Relaxed structures: BaH4O2Br2

One point defect at a time was put into BaH4O2Br2: H vacancy (site 1 of 2); H vacancy (site 2 of 2); O vacancy. The perfect cell has 36 atoms. Its lattice was held, and the atoms relaxed.

A neutral H vacancy (site 1 of 2) in BaH4O2Br2 (C2/c), 36-atom cell, spin-polarized, relaxed in HSE06:
35
Lattice="0 -7.2001 0 -1.8922 3.6 -7.7339 10.5578 0 0.0136" pbc="T T T"
H 2.328 -2.205 -7.309
H 7.598 1.346 -7.295
O 3.148 -1.686 -7.241
O 8.382 1.923 -7.227
H 3.737 -2.242 -6.699
H -1.549 1.414 -6.7
Br 5.939 -0.151 -6.567
Br 0.603 -3.727 -6.541
Ba 7.795 -2.862 -5.815
Ba 2.601 0.779 -5.78
Br 4.511 -3.737 -5.017
Br -0.764 -0.059 -4.973
H 1.387 -2.264 -4.842
H 6.646 1.37 -4.834
O 1.986 -1.707 -4.313
O 7.222 1.935 -4.288
H 2.792 -2.247 -4.24
H 8.025 1.408 -4.158
O 0.921 1.178 -3.693
H 0.361 -5.229 -3.592
H 5.919 -1.304 -3.469
O 6.716 -1.859 -3.407
H 7.32 -1.344 -2.844
Br 9.497 -3.41 -2.749
Br 4.174 0.214 -2.727
Ba 6.082 -4.309 -1.911
Ba 0.958 -0.809 -1.858
Br 8.073 0.212 -1.142
H 10.28 -4.987 -1.045
Br 2.833 -3.432 -1.039
H 4.966 -1.328 -0.992
O 0.324 -5.491 -0.484
H 1.14 -4.955 -0.477
O 5.594 -1.847 -0.46
H 6.388 -1.283 -0.416

A neutral H vacancy (site 1 of 2) in BaH4O2Br2 (C2/c), 36-atom cell, spin-polarized, relaxed in PBEsol:
35
Lattice="0 -6.9847 0 -1.8927 3.4924 -7.5868 10.4082 0 0.0505" pbc="T T T"
H 2.249 -2.191 -7.15
O 3.093 -1.671 -7.097
H 7.443 1.25 -7.11
O 8.247 1.836 -7.06
H -1.525 1.319 -6.555
H 3.68 -2.234 -6.524
Br 0.562 -3.596 -6.414
Br 5.82 -0.136 -6.419
Ba 7.668 -2.791 -5.666
Ba 2.542 0.736 -5.661
Br 4.433 -3.613 -4.885
Br -0.758 -0.056 -4.876
H 1.331 -2.241 -4.768
H 6.513 1.272 -4.746
H 2.758 -2.224 -4.151
O 1.933 -1.675 -4.215
O 7.092 1.845 -4.176
H 7.916 1.313 -4.058
O 0.913 1.181 -3.618
H 0.346 -4.996 -3.493
H 5.798 -1.213 -3.366
O 6.622 -1.769 -3.323
Br 9.336 -3.322 -2.652
H 7.225 -1.244 -2.731
Br 4.107 0.189 -2.664
Ba 5.998 -4.159 -1.851
Ba 0.938 -0.762 -1.816
Br 7.971 0.193 -1.096
H 10.106 -4.781 -1.005
Br 2.793 -3.357 -1.012
H 4.869 -1.23 -0.987
O 0.3 -5.291 -0.454
H 1.142 -4.755 -0.469
O 5.497 -1.755 -0.425
H 6.315 -1.188 -0.399

A neutral H vacancy (site 1 of 2) in BaH4O2Br2 (C2/c), 36-atom cell, spin-polarized, relaxed in r2SCAN:
35
Lattice="0 -7.1552 0 -1.8864 3.5776 -7.6874 10.5004 0 0.0196" pbc="T T T"
H 2.298 -2.212 -7.286
H 7.537 1.316 -7.257
O 3.122 -1.695 -7.208
O 8.327 1.888 -7.181
H 3.703 -2.255 -6.657
H -1.552 1.368 -6.661
Br 0.586 -3.718 -6.5
Br 5.882 -0.157 -6.522
Ba 7.756 -2.856 -5.769
Ba 2.585 0.756 -5.747
Br 4.495 -3.718 -4.987
Br -0.747 -0.082 -4.948
H 1.382 -2.264 -4.813
H 6.609 1.336 -4.804
O 1.975 -1.699 -4.282
O 7.187 1.901 -4.255
H 2.782 -2.24 -4.191
H 7.99 1.369 -4.121
H 0.366 -5.146 -3.562
O 0.942 1.222 -3.648
H 5.871 -1.275 -3.453
O 6.674 -1.827 -3.39
H 7.275 -1.307 -2.822
Br 9.42 -3.385 -2.71
Br 4.141 0.215 -2.702
Ba 6.06 -4.265 -1.899
Ba 0.937 -0.786 -1.843
Br 2.82 -3.418 -1.064
Br 8.052 0.211 -1.14
H 10.22 -4.933 -1.024
H 4.939 -1.293 -0.989
O 0.319 -5.437 -0.462
H 1.143 -4.907 -0.466
O 5.561 -1.817 -0.449
H 6.359 -1.256 -0.398

A neutral H vacancy (site 1 of 2) in BaH4O2Br2 (C2/c), 36-atom cell, spin-polarized, relaxed in r2SCAN+D3(BJ):
35
Lattice="0 -7.1038 0 -1.8795 3.5519 -7.633 10.4364 0 0.0257" pbc="T T T"
H 2.273 -2.219 -7.242
O 3.098 -1.702 -7.163
H 7.474 1.291 -7.202
O 8.266 1.86 -7.126
H 3.677 -2.262 -6.609
H -1.55 1.337 -6.612
Br 0.577 -3.702 -6.458
Br 5.835 -0.164 -6.473
Ba 7.711 -2.84 -5.717
Ba 2.568 0.739 -5.708
Br 4.47 -3.698 -4.948
Br -0.735 -0.088 -4.912
H 1.371 -2.268 -4.779
H 6.568 1.305 -4.769
O 1.962 -1.702 -4.246
O 7.145 1.869 -4.217
H 2.768 -2.243 -4.149
H 7.948 1.337 -4.083
O 0.938 1.24 -3.618
H 0.361 -5.079 -3.534
O 6.629 -1.794 -3.365
H 5.823 -1.246 -3.429
H 7.225 -1.272 -2.794
Br 9.354 -3.353 -2.681
Br 4.106 0.221 -2.68
Ba 6.025 -4.226 -1.884
Ba 0.924 -0.772 -1.829
Br 2.805 -3.39 -1.062
Br 8.011 0.217 -1.133
H 10.154 -4.876 -1.006
H 4.908 -1.262 -0.982
H 1.143 -4.853 -0.459
O 0.317 -5.38 -0.449
O 5.528 -1.787 -0.441
H 6.328 -1.227 -0.389

A neutral H vacancy (site 2 of 2) in BaH4O2Br2 (C2/c), 36-atom cell, spin-polarized, relaxed in HSE06:
35
Lattice="0 -7.2001 0 -1.8922 3.6 -7.7339 10.5578 0 0.0136" pbc="T T T"
H 2.308 -2.206 -7.359
O 3.119 -1.672 -7.282
H 7.596 1.317 -7.324
O 8.389 1.879 -7.254
H 3.71 -2.209 -6.725
H -1.561 1.345 -6.727
Br 0.595 -3.737 -6.602
Br 5.874 -0.146 -6.574
Ba 7.896 -2.841 -5.767
Ba 2.489 0.764 -5.792
Br 4.498 -3.764 -5.055
Br -0.795 -0.148 -4.974
H 1.399 -2.23 -4.901
H 6.648 1.394 -4.857
O 2.016 -1.698 -4.367
H 2.815 -2.253 -4.313
O 7.249 1.922 -4.301
H 8.052 1.376 -4.236
H 5.951 -1.265 -3.453
H 0.623 -4.993 -3.391
O 6.721 -1.864 -3.402
O 1.443 -5.514 -3.339
H 7.387 -1.365 -2.905
H 2.022 -4.977 -2.767
Br 9.477 -3.401 -2.695
Br 4.268 0.186 -2.713
Ba 6.068 -4.257 -1.943
Ba 0.962 -0.821 -1.916
Br 2.85 -3.44 -1.168
H 10.05 -5.148 -1.094
Br 8.087 0.275 -1.139
H 5.025 -1.259 -0.967
O 10.275 -5.972 -0.627
O 5.571 -1.847 -0.412
H 6.364 -1.334 -0.203

A neutral H vacancy (site 2 of 2) in BaH4O2Br2 (C2/c), 36-atom cell, spin-polarized, relaxed in PBEsol:
35
Lattice="0 -6.9847 0 -1.8927 3.4924 -7.5868 10.4082 0 0.0505" pbc="T T T"
H 2.24 -2.189 -7.188
O 3.074 -1.651 -7.132
H 7.443 1.236 -7.143
O 8.259 1.802 -7.089
H 3.67 -2.194 -6.551
H -1.538 1.257 -6.579
Br 0.563 -3.604 -6.479
Br 5.763 -0.123 -6.43
Ba 2.44 0.726 -5.663
Ba 7.761 -2.771 -5.627
Br 4.431 -3.636 -4.93
Br -0.796 -0.117 -4.871
H 1.337 -2.218 -4.829
H 6.515 1.3 -4.764
O 1.959 -1.68 -4.27
H 2.779 -2.242 -4.233
O 7.117 1.833 -4.181
H 7.946 1.285 -4.14
O 1.426 -5.32 -3.275
H 0.582 -4.798 -3.312
O 6.637 -1.769 -3.316
H 5.844 -1.166 -3.347
H 7.309 -1.261 -2.799
H 2.002 -4.774 -2.672
Br 4.189 0.166 -2.658
Br 9.334 -3.314 -2.615
Ba 5.982 -4.109 -1.883
Ba 0.955 -0.782 -1.874
H 9.883 -4.941 -1.068
Br 2.8 -3.372 -1.108
Br 7.936 0.25 -1.065
H 4.91 -1.17 -0.963
O 10.113 -5.775 -0.58
O 5.465 -1.759 -0.381
H 6.277 -1.23 -0.189

A neutral H vacancy (site 2 of 2) in BaH4O2Br2 (C2/c), 36-atom cell, spin-polarized, relaxed in r2SCAN:
35
Lattice="0 -7.1552 0 -1.8864 3.5776 -7.6874 10.5004 0 0.0196" pbc="T T T"
H 2.284 -2.217 -7.323
H 7.538 1.304 -7.29
O 3.1 -1.687 -7.245
O 8.331 1.867 -7.213
H 3.688 -2.228 -6.683
H -1.56 1.327 -6.695
Br 0.582 -3.728 -6.56
Br 5.824 -0.151 -6.524
Ba 2.479 0.737 -5.755
Ba 7.839 -2.835 -5.724
Br 4.484 -3.748 -5.019
H 1.384 -2.247 -4.873
Br -0.787 -0.147 -4.942
H 6.611 1.358 -4.822
H 2.802 -2.268 -4.279
O 2 -1.712 -4.336
O 7.207 1.89 -4.26
H 8.017 1.347 -4.195
H 0.602 -4.953 -3.395
O 6.686 -1.828 -3.377
H 5.914 -1.228 -3.431
O 1.429 -5.467 -3.336
H 7.352 -1.327 -2.878
H 1.997 -4.924 -2.752
Br 9.411 -3.374 -2.668
Br 4.224 0.185 -2.695
Ba 6.04 -4.218 -1.927
Ba 0.959 -0.799 -1.909
H 10.037 -5.06 -1.072
Br 2.809 -3.439 -1.134
Br 8.043 0.282 -1.118
H 4.993 -1.226 -0.959
O 10.27 -5.884 -0.603
O 5.538 -1.822 -0.406
H 6.335 -1.31 -0.191

A neutral H vacancy (site 2 of 2) in BaH4O2Br2 (C2/c), 36-atom cell, spin-polarized, relaxed in r2SCAN+D3(BJ):
35
Lattice="0 -7.1038 0 -1.8795 3.5519 -7.633 10.4364 0 0.0257" pbc="T T T"
H 2.26 -2.223 -7.272
O 3.078 -1.696 -7.196
H 7.477 1.282 -7.242
O 8.273 1.843 -7.161
H -1.556 1.298 -6.651
H 3.665 -2.235 -6.632
Br 0.57 -3.708 -6.512
Br 5.777 -0.155 -6.472
Ba 7.784 -2.823 -5.676
Ba 2.462 0.721 -5.714
Br 4.462 -3.727 -4.978
Br -0.781 -0.153 -4.912
H 1.372 -2.255 -4.838
H 6.569 1.325 -4.782
O 1.987 -1.72 -4.299
H 2.79 -2.273 -4.242
H 7.975 1.317 -4.154
O 7.163 1.856 -4.216
H 0.586 -4.899 -3.384
H 5.868 -1.199 -3.403
O 1.414 -5.41 -3.323
O 6.642 -1.796 -3.35
H 7.306 -1.292 -2.849
H 1.976 -4.868 -2.731
Br 4.186 0.189 -2.674
Br 9.346 -3.34 -2.642
Ba 6.003 -4.182 -1.907
Ba 0.955 -0.785 -1.897
H 9.989 -4.987 -1.06
Br 2.78 -3.423 -1.111
Br 8.004 0.289 -1.103
H 4.962 -1.194 -0.952
O 10.225 -5.81 -0.588
O 5.504 -1.791 -0.398
H 6.302 -1.281 -0.183

A neutral O vacancy in BaH4O2Br2 (C2/c), 36-atom cell, relaxed in HSE06:
35
Lattice="0 -7.2001 0 -1.8922 3.6 -7.7339 10.5578 0 0.0136" pbc="T T T"
H 2.293 -2.18 -7.397
H 7.594 1.329 -7.36
O 3.108 -1.659 -7.291
O 8.396 1.877 -7.289
H -1.562 1.336 -6.759
Br 0.519 -3.676 -6.717
H 3.682 -2.214 -6.733
Br 5.897 -0.176 -6.588
Ba 2.49 0.802 -5.816
Ba 7.791 -2.873 -5.749
Br 4.481 -3.755 -5.068
Br -0.797 -0.161 -5.062
H 1.369 -2.22 -4.965
H 6.634 1.343 -4.868
H 2.781 -2.259 -4.353
O 1.982 -1.704 -4.412
H 8.047 1.356 -4.265
O 7.236 1.89 -4.331
O 6.701 -1.869 -3.386
H 5.91 -1.301 -3.435
O 1.367 -5.562 -3.275
H 0.562 -5.012 -3.317
H 7.337 -1.354 -2.862
Br 9.462 -3.413 -2.845
Br 4.231 0.194 -2.769
H 1.982 -5.03 -2.737
Ba 0.878 -0.895 -2.005
Ba 6.169 -4.321 -1.915
Br 2.89 -3.391 -1.229
Br 8.223 0.229 -1.147
H 5.015 -1.314 -1.014
H -0.096 -5.127 -0.546
O 5.606 -1.836 -0.444
H 6.402 -1.288 -0.348
H 0.583 -5.096 -0.225

A neutral O vacancy in BaH4O2Br2 (C2/c), 36-atom cell, relaxed in PBEsol:
35
Lattice="0 -6.9847 0 -1.8927 3.4924 -7.5868 10.4082 0 0.0505" pbc="T T T"
H 2.221 -2.163 -7.218
H 7.44 1.263 -7.179
O 3.058 -1.634 -7.132
O 8.262 1.819 -7.118
Br 0.499 -3.552 -6.58
H 3.639 -2.196 -6.552
H -1.541 1.264 -6.608
Br 5.792 -0.151 -6.449
Ba 2.437 0.764 -5.694
Ba 7.671 -2.796 -5.607
Br -0.806 -0.139 -4.966
Br 4.408 -3.623 -4.928
H 1.305 -2.206 -4.88
H 6.506 1.258 -4.783
H 2.742 -2.237 -4.259
O 1.92 -1.678 -4.305
H 7.94 1.272 -4.164
O 7.107 1.812 -4.215
H 0.525 -4.801 -3.257
O 6.615 -1.779 -3.303
H 5.799 -1.207 -3.336
O 1.353 -5.358 -3.228
H 7.251 -1.254 -2.75
H 1.968 -4.815 -2.662
Br 9.32 -3.328 -2.745
Br 4.146 0.171 -2.699
Ba 0.861 -0.833 -1.959
Ba 6.062 -4.172 -1.86
Br 2.828 -3.317 -1.168
Br 8.08 0.211 -1.092
H 4.911 -1.222 -1.007
H -0.121 -5.01 -0.557
O 5.509 -1.75 -0.414
H 6.329 -1.198 -0.344
H 0.581 -4.973 -0.237

A neutral O vacancy in BaH4O2Br2 (C2/c), 36-atom cell, relaxed in r2SCAN:
35
Lattice="0 -7.1552 0 -1.8864 3.5776 -7.6874 10.5004 0 0.0196" pbc="T T T"
H 2.268 -2.192 -7.354
H 7.537 1.313 -7.326
O 3.086 -1.67 -7.246
O 8.341 1.861 -7.242
Br 0.513 -3.668 -6.653
H 3.66 -2.228 -6.686
H -1.562 1.31 -6.719
Br 5.841 -0.173 -6.535
Ba 2.479 0.776 -5.78
Ba 7.752 -2.865 -5.713
Br 4.469 -3.735 -5.024
Br -0.789 -0.164 -5.029
H 1.363 -2.236 -4.923
H 6.602 1.316 -4.836
O 1.97 -1.709 -4.368
H 2.774 -2.261 -4.302
O 7.198 1.868 -4.292
H 8.012 1.334 -4.218
O 6.665 -1.837 -3.371
H 5.868 -1.271 -3.426
O 1.363 -5.5 -3.284
H 0.552 -4.952 -3.326
Br 9.403 -3.39 -2.794
H 7.295 -1.315 -2.841
H 1.973 -4.963 -2.739
Br 4.184 0.194 -2.737
Ba 0.875 -0.854 -1.987
Ba 6.124 -4.276 -1.903
Br 2.865 -3.38 -1.21
Br 8.169 0.232 -1.14
H 4.984 -1.28 -1.008
H -0.084 -5.106 -0.558
O 5.572 -1.81 -0.437
H 6.373 -1.264 -0.338
H 0.595 -5.072 -0.24

A neutral O vacancy in BaH4O2Br2 (C2/c), 36-atom cell, relaxed in r2SCAN+D3(BJ):
35
Lattice="0 -7.1038 0 -1.8795 3.5519 -7.633 10.4364 0 0.0257" pbc="T T T"
H 2.245 -2.195 -7.301
H 7.479 1.288 -7.274
O 3.064 -1.675 -7.195
O 8.283 1.836 -7.189
H -1.555 1.284 -6.674
Br 0.504 -3.647 -6.598
H 3.636 -2.233 -6.633
Br 5.796 -0.175 -6.484
Ba 7.704 -2.85 -5.672
Ba 2.461 0.763 -5.737
Br 4.446 -3.713 -4.979
Br -0.783 -0.17 -4.994
H 1.35 -2.238 -4.882
H 6.56 1.291 -4.8
H 2.762 -2.262 -4.259
O 1.957 -1.711 -4.327
O 7.156 1.841 -4.254
H 7.971 1.307 -4.181
H 5.827 -1.241 -3.404
O 1.351 -5.44 -3.269
H 0.539 -4.893 -3.308
O 6.624 -1.806 -3.349
Br 9.339 -3.363 -2.754
H 7.253 -1.285 -2.815
H 1.961 -4.904 -2.72
Br 4.15 0.199 -2.714
Ba 0.867 -0.83 -1.969
Ba 6.084 -4.235 -1.888
Br 2.841 -3.357 -1.19
Br 8.117 0.238 -1.127
H 4.949 -1.25 -1.001
H -0.08 -5.063 -0.562
O 5.537 -1.78 -0.428
H 6.339 -1.235 -0.332
H 0.599 -5.036 -0.244
